Relaxed structures: Li4Sr4Bi3Sb

A uniaxial stress strained Li4Sr4Bi3Sb along [100]. Positive strain is tensile. Indices refer to the conventional cell of the ordered crystal (I4mm). On the tetragonal axes of the simpler crystal in which Sb and Bi aren't told apart, [100] is of the type <110>. The atoms and the rest of the lattice relaxed, so that the only stress is the imposed one.

Li4Sr4Bi3Sb (I4mm), relaxed in HSE06:
{"group": "I4mm", "cell": {"a": 6.795, "c": 15.004}, "sites": [["Bi", "2a", 0, 0, 0.6387], ["Bi", "4b", 0, 0.5, 0.3614], ["Li", "8c", 0.2473, 0.2473, 0.2492], ["Sb", "2a", 0, 0, 0.1393], ["Sr", "2a", 0, 0, 0.4096], ["Sr", "2a", 0, 0, 0.9108], ["Sr", "4b", 0, 0.5, 0.091]]}

Li4Sr4Bi3Sb (I4mm), relaxed in PBEsol:
{"group": "I4mm", "cell": {"a": 6.73, "c": 14.877}, "sites": [["Bi", "2a", 0, 0, 0.6383], ["Bi", "4b", 0, 0.5, 0.3619], ["Li", "8c", 0.2471, 0.2471, 0.2491], ["Sb", "2a", 0, 0, 0.1388], ["Sr", "2a", 0, 0, 0.4099], ["Sr", "2a", 0, 0, 0.9112], ["Sr", "4b", 0, 0.5, 0.0908]]}

Li4Sr4Bi3Sb (I4mm), relaxed in r2SCAN:
{"group": "I4mm", "cell": {"a": 6.807, "c": 15.026}, "sites": [["Bi", "2a", 0, 0, 0.6381], ["Bi", "4b", 0, 0.5, 0.3619], ["Li", "8c", 0.2474, 0.2474, 0.2492], ["Sb", "2a", 0, 0, 0.1389], ["Sr", "2a", 0, 0, 0.4097], ["Sr", "2a", 0, 0, 0.911], ["Sr", "4b", 0, 0.5, 0.0909]]}

Li4Sr4Bi3Sb (I4mm), -0.75% uniaxial strain along [100], relaxed in HSE06:
{"group": "Imm2", "cell": {"a": 6.744, "b": 6.797, "c": 15.058}, "sites": [["Bi", "2a", 0, 0, 0.6386], ["Bi", "2b", 0, 0.5, 0.3615], ["Bi", "2b", 0, 0.5, 0.8615], ["Li", "8e", 0.2473, 0.2472, 0.2492], ["Sb", "2a", 0, 0, 0.1391], ["Sr", "2a", 0, 0, 0.41], ["Sr", "2a", 0, 0, 0.9112], ["Sr", "2b", 0, 0.5, 0.0907], ["Sr", "2b", 0, 0.5, 0.5907]]}

Li4Sr4Bi3Sb (I4mm), -0.75% uniaxial strain along [100], relaxed in PBEsol:
{"group": "Imm2", "cell": {"a": 6.68, "b": 6.731, "c": 14.932}, "sites": [["Bi", "2a", 0, 0, 0.6382], ["Bi", "2b", 0, 0.5, 0.362], ["Bi", "2b", 0, 0.5, 0.862], ["Li", "8e", 0.2471, 0.2471, 0.2491], ["Sb", "2a", 0, 0, 0.1386], ["Sr", "2a", 0, 0, 0.4103], ["Sr", "2a", 0, 0, 0.9115], ["Sr", "2b", 0, 0.5, 0.0904], ["Sr", "2b", 0, 0.5, 0.5904]]}

Li4Sr4Bi3Sb (I4mm), -0.75% uniaxial strain along [100], relaxed in r2SCAN:
{"group": "Imm2", "cell": {"a": 6.757, "b": 6.809, "c": 15.08}, "sites": [["Bi", "2a", 0, 0, 0.638], ["Bi", "2b", 0, 0.5, 0.362], ["Bi", "2b", 0, 0.5, 0.862], ["Li", "8e", 0.2474, 0.2474, 0.2492], ["Sb", "2a", 0, 0, 0.1387], ["Sr", "2a", 0, 0, 0.4101], ["Sr", "2a", 0, 0, 0.9114], ["Sr", "2b", 0, 0.5, 0.0905], ["Sr", "2b", 0, 0.5, 0.5905]]}

Li4Sr4Bi3Sb (I4mm), +0.75% uniaxial strain along [100], relaxed in HSE06:
{"group": "Imm2", "cell": {"a": 6.793, "b": 6.845, "c": 14.951}, "sites": [["Bi", "2a", 0, 0, 0.3611], ["Bi", "2b", 0, 0.5, 0.1388], ["Bi", "2b", 0, 0.5, 0.6388], ["Li", "8e", 0.2473, 0.2473, 0.7508], ["Sb", "2a", 0, 0, 0.8604], ["Sr", "2a", 0, 0, 0.0895], ["Sr", "2a", 0, 0, 0.5908], ["Sr", "2b", 0, 0.5, 0.4086], ["Sr", "2b", 0, 0.5, 0.9086]]}

Li4Sr4Bi3Sb (I4mm), +0.75% uniaxial strain along [100], relaxed in PBEsol:
{"group": "Imm2", "cell": {"a": 6.729, "b": 6.78, "c": 14.823}, "sites": [["Bi", "2a", 0, 0, 0.3616], ["Bi", "2b", 0, 0.5, 0.1383], ["Bi", "2b", 0, 0.5, 0.6383], ["Li", "8e", 0.2472, 0.2472, 0.7509], ["Sb", "2a", 0, 0, 0.861], ["Sr", "2a", 0, 0, 0.0891], ["Sr", "2a", 0, 0, 0.5906], ["Sr", "2b", 0, 0.5, 0.4088], ["Sr", "2b", 0, 0.5, 0.9089]]}

Li4Sr4Bi3Sb (I4mm), +0.75% uniaxial strain along [100], relaxed in r2SCAN:
{"group": "Imm2", "cell": {"a": 6.806, "b": 6.859, "c": 14.973}, "sites": [["Bi", "2a", 0, 0, 0.3617], ["Bi", "2b", 0, 0.5, 0.1383], ["Bi", "2b", 0, 0.5, 0.6383], ["Li", "8e", 0.2475, 0.2475, 0.7508], ["Sb", "2a", 0, 0, 0.8609], ["Sr", "2a", 0, 0, 0.0893], ["Sr", "2a", 0, 0, 0.5907], ["Sr", "2b", 0, 0.5, 0.4088], ["Sr", "2b", 0, 0.5, 0.9088]]}

Li4Sr4Bi3Sb (I4mm), +1.5% uniaxial strain along [100], relaxed in HSE06:
{"group": "Imm2", "cell": {"a": 6.79, "b": 6.896, "c": 14.9}, "sites": [["Bi", "2a", 0, 0, 0.361], ["Bi", "2b", 0, 0.5, 0.139], ["Bi", "2b", 0, 0.5, 0.639], ["Li", "8e", 0.2473, 0.2473, 0.7508], ["Sb", "2a", 0, 0, 0.8602], ["Sr", "2a", 0, 0, 0.0898], ["Sr", "2a", 0, 0, 0.5912], ["Sr", "2b", 0, 0.5, 0.4083], ["Sr", "2b", 0, 0.5, 0.9084]]}

Li4Sr4Bi3Sb (I4mm), +1.5% uniaxial strain along [100], relaxed in PBEsol:
{"group": "Imm2", "cell": {"a": 6.727, "b": 6.831, "c": 14.77}, "sites": [["Bi", "2a", 0, 0, 0.3614], ["Bi", "2b", 0, 0.5, 0.1384], ["Bi", "2b", 0, 0.5, 0.6385], ["Li", "8e", 0.2472, 0.2472, 0.7509], ["Sb", "2a", 0, 0, 0.8607], ["Sr", "2a", 0, 0, 0.0894], ["Sr", "2a", 0, 0, 0.591], ["Sr", "2b", 0, 0.5, 0.4085], ["Sr", "2b", 0, 0.5, 0.9085]]}

Li4Sr4Bi3Sb (I4mm), +1.5% uniaxial strain along [100], relaxed in r2SCAN:
{"group": "Imm2", "cell": {"a": 6.804, "b": 6.91, "c": 14.922}, "sites": [["Bi", "2a", 0, 0, 0.3616], ["Bi", "2b", 0, 0.5, 0.1384], ["Bi", "2b", 0, 0.5, 0.6384], ["Li", "8e", 0.2475, 0.2475, 0.7508], ["Sb", "2a", 0, 0, 0.8606], ["Sr", "2a", 0, 0, 0.0896], ["Sr", "2a", 0, 0, 0.5911], ["Sr", "2b", 0, 0.5, 0.4084], ["Sr", "2b", 0, 0.5, 0.9085]]}

Li4Sr4Bi3Sb (I4mm), +1.5% uniaxial strain along [100], other dimensions held, relaxed in HSE06:
{"group": "Imm2", "cell": {"a": 6.795, "b": 6.896, "c": 15.004}, "sites": [["Bi", "2a", 0, 0, 0.3612], ["Bi", "2b", 0, 0.5, 0.1388], ["Bi", "2b", 0, 0.5, 0.6388], ["Li", "8e", 0.2473, 0.2472, 0.7508], ["Sb", "2a", 0, 0, 0.8605], ["Sr", "2a", 0, 0, 0.0895], ["Sr", "2a", 0, 0, 0.5907], ["Sr", "2b", 0, 0.5, 0.4087], ["Sr", "2b", 0, 0.5, 0.9087]]}

Li4Sr4Bi3Sb (I4mm), +1.5% uniaxial strain along [100], other dimensions held, relaxed in PBEsol:
{"group": "Imm2", "cell": {"a": 6.73, "b": 6.831, "c": 14.877}, "sites": [["Bi", "2a", 0, 0, 0.3616], ["Bi", "2b", 0, 0.5, 0.1382], ["Bi", "2b", 0, 0.5, 0.6382], ["Li", "8e", 0.2472, 0.2471, 0.7509], ["Sb", "2a", 0, 0, 0.861], ["Sr", "2a", 0, 0, 0.0891], ["Sr", "2a", 0, 0, 0.5905], ["Sr", "2b", 0, 0.5, 0.4089], ["Sr", "2b", 0, 0.5, 0.9089]]}

Li4Sr4Bi3Sb (I4mm), +1.5% uniaxial strain along [100], other dimensions held, relaxed in r2SCAN:
{"group": "Imm2", "cell": {"a": 6.808, "b": 6.91, "c": 15.026}, "sites": [["Bi", "2a", 0, 0, 0.8618], ["Bi", "2b", 0, 0.5, 0.1382], ["Bi", "2b", 0, 0.5, 0.6382], ["Li", "8e", 0.2474, 0.2474, 0.2508], ["Sb", "2a", 0, 0, 0.3609], ["Sr", "2a", 0, 0, 0.0907], ["Sr", "2a", 0, 0, 0.5892], ["Sr", "2b", 0, 0.5, 0.4089], ["Sr", "2b", 0, 0.5, 0.9088]]}
